Tetragonal Ni4MnAg3 from first principles

This crystal was modelled from NiCu (P4/mmm; itself made from Ni by substitution) by replacing 25% of the Cu by Mn in an ordered pattern, then replacing Cu by Ag.

We optimised the atoms and lattice with plane-wave PBE in Quantum ESPRESSO, keeping the symmetry.

Computing times, on virtual CPUs of a shared server
Method | k-points | One run
PBE (Quantum ESPRESSO) | 10×10×10 | 4.5 min on 16 CPUs
One run is the wall time to compute the 8-atom cell from scratch, at fixed geometry with those k-points, plus any analysis of its bands, orbitals and charges, which differs between methods.

The formation energy's elemental references include antiferromagnetic fcc Mn. The density of states is a broadened average over interpolated bands, and can be 20% or more from the value at the Fermi level itself. The spins were started parallel, and another order may lie lower.

Formation energy (eV/atom): PBE gives 0.219
Spin moment per atom (μB): PBE gives 0.66
Volume per atom (Å³): PBE gives 13.78
Density of states at E_F (states/eV per atom): PBE gives 1.00

It has no band gap in PBE, and the states at the Fermi level are mainly Ni d. The machine-learned potential SevenNet-0 has no result, as it relaxes the crystal to another structure.

In PBE it is unstable against its elements.

data_Ni4MnAg3
_symmetry_space_group_name_H-M 'I4/mmm'
_symmetry_Int_Tables_number 139
_cell_length_a 5.502
_cell_length_b 5.502
_cell_length_c 7.286
_cell_angle_alpha 90
_cell_angle_beta 90
_cell_angle_gamma 90
loop_
_atom_site_label
_atom_site_fract_x
_atom_site_fract_y
_atom_site_fract_z
Ni1 0.25 0.25 0.25
Mn1 0 0 0
Ag1 0 0.5 0
Ag2 0 0 0.5